Relaxed structures: Zr3Ta3Al2C4

One point defect at a time was put into Zr3Ta3Al2C4: C vacancy (site 4 of 4); Al-on-Zr antisite (site 3 of 3); Ta vacancy (site 1 of 3). The perfect cell has 36 atoms. Its lattice was held, and the atoms relaxed.

Zr3Ta3Al2C4 (P3m1), relaxed in PBEsol:
{"group": "P3m1", "cell": {"a": 3.19, "c": 19.276}, "sites": [["Al", "1a", 0, 0, 0.249], ["Al", "1a", 0, 0, 0.7556], ["C", "1b", "1/3", "2/3", 0.0774], ["C", "1b", "1/3", "2/3", 0.4209], ["C", "1c", "2/3", "1/3", 0.5686], ["C", "1c", "2/3", "1/3", 0.9286], ["Ta", "1b", "1/3", "2/3", 0.8704], ["Ta", "1c", "2/3", "1/3", 0.1366], ["Ta", "1c", "2/3", "1/3", 0.362], ["Zr", "1a", 0, 0, 0.0035], ["Zr", "1a", 0, 0, 0.4949], ["Zr", "1b", "1/3", "2/3", 0.6326]]}

A neutral C vacancy (site 4 of 4) in Zr3Ta3Al2C4 (P3m1), 36-atom cell, relaxed in PBEsol:
{"group": "P31m", "cell": {"a": 5.526, "c": 19.276}, "sites": [["Al", "3c", 0, 0.6669, 0.752], ["Al", "3c", 0, 0.6689, 0.2441], ["C", "1a", 0, 0, 0.5797], ["C", "2b", "1/3", "2/3", 0.5795], ["C", "2b", "1/3", "2/3", 0.9225], ["C", "3c", 0, 0.3336, 0.4314], ["C", "3c", 0, 0.3354, 0.0701], ["Ta", "1a", 0, 0, 0.1275], ["Ta", "2b", "1/3", "2/3", 0.13], ["Ta", "3c", 0, 0.3335, 0.638], ["Ta", "3c", 0, 0.3399, 0.8631], ["Zr", "1a", 0, 0, 0.3679], ["Zr", "2b", "1/3", "2/3", 0.3674], ["Zr", "3c", 0, 0.6565, 0.9974], ["Zr", "3c", 0, 0.6667, 0.5051]]}

A neutral C vacancy (site 4 of 4) in Zr3Ta3Al2C4 (P3m1), 36-atom cell, relaxed in r2SCAN:
{"group": "P31m", "cell": {"a": 5.56, "c": 19.376}, "sites": [["Al", "3c", 0, 0.6676, 0.7519], ["Al", "3c", 0, 0.6697, 0.2437], ["C", "1a", 0, 0, 0.5802], ["C", "2b", "1/3", "2/3", 0.58], ["C", "2b", "1/3", "2/3", 0.9222], ["C", "3c", 0, 0.3337, 0.4314], ["C", "3c", 0, 0.3356, 0.0705], ["Ta", "1a", 0, 0, 0.1276], ["Ta", "2b", "1/3", "2/3", 0.1303], ["Ta", "3c", 0, 0.3336, 0.6384], ["Ta", "3c", 0, 0.3415, 0.8626], ["Zr", "1a", 0, 0, 0.3676], ["Zr", "2b", "1/3", "2/3", 0.3671], ["Zr", "3c", 0, 0.6558, 0.9973], ["Zr", "3c", 0, 0.6667, 0.5052]]}

A neutral Al-on-Zr antisite (site 3 of 3) in Zr3Ta3Al2C4 (P3m1), 36-atom cell, relaxed in PBEsol:
{"group": "P31m", "cell": {"a": 5.526, "c": 19.276}, "sites": [["Al", "1a", 0, 0, 0.2422], ["Al", "1a", 0, 0, 0.7528], ["Al", "1a", 0, 0, 0.9968], ["Al", "2b", "1/3", "2/3", 0.2424], ["Al", "2b", "1/3", "2/3", 0.7527], ["C", "3c", 0, 0.3256, 0.9256], ["C", "3c", 0, 0.3333, 0.5797], ["C", "3c", 0, 0.6667, 0.431], ["C", "3c", 0, 0.6732, 0.0684], ["Ta", "3c", 0, 0.3325, 0.1263], ["Ta", "3c", 0, 0.6667, 0.6388], ["Ta", "3c", 0, 0.668, 0.8664], ["Zr", "1a", 0, 0, 0.5052], ["Zr", "2b", "1/3", "2/3", 0.5053], ["Zr", "2b", "1/3", "2/3", 0.9963], ["Zr", "3c", 0, 0.3333, 0.3669]]}

A neutral Al-on-Zr antisite (site 3 of 3) in Zr3Ta3Al2C4 (P3m1), 36-atom cell, relaxed in r2SCAN:
{"group": "P31m", "cell": {"a": 5.56, "c": 19.376}, "sites": [["Al", "1a", 0, 0, 0.2419], ["Al", "1a", 0, 0, 0.7528], ["Al", "1a", 0, 0, 0.9966], ["Al", "2b", "1/3", "2/3", 0.2421], ["Al", "2b", "1/3", "2/3", 0.7527], ["C", "3c", 0, 0.3254, 0.9253], ["C", "3c", 0, 0.3333, 0.5802], ["C", "3c", 0, 0.6667, 0.4311], ["C", "3c", 0, 0.6734, 0.0686], ["Ta", "3c", 0, 0.332, 0.1267], ["Ta", "3c", 0, 0.6667, 0.6392], ["Ta", "3c", 0, 0.6686, 0.8659], ["Zr", "1a", 0, 0, 0.5052], ["Zr", "2b", "1/3", "2/3", 0.5053], ["Zr", "2b", "1/3", "2/3", 0.9962], ["Zr", "3c", 0, 0.3333, 0.3666]]}

A neutral Ta vacancy (site 1 of 3) in Zr3Ta3Al2C4 (P3m1), 36-atom cell, relaxed in PBEsol:
{"group": "P31m", "cell": {"a": 5.526, "c": 19.276}, "sites": [["Al", "3c", 0, 0.6634, 0.2436], ["Al", "3c", 0, 0.6661, 0.7514], ["C", "1a", 0, 0, 0.5796], ["C", "1a", 0, 0, 0.9241], ["C", "2b", "1/3", "2/3", 0.5796], ["C", "2b", "1/3", "2/3", 0.9235], ["C", "3c", 0, 0.3333, 0.4317], ["C", "3c", 0, 0.3518, 0.071], ["Ta", "2b", "1/3", "2/3", 0.1257], ["Ta", "3c", 0, 0.3335, 0.6385], ["Ta", "3c", 0, 0.3341, 0.8638], ["Zr", "1a", 0, 0, 0.3667], ["Zr", "2b", "1/3", "2/3", 0.3685], ["Zr", "3c", 0, 0.6668, 0.5056], ["Zr", "3c", 0, 0.6718, 0.9963]]}
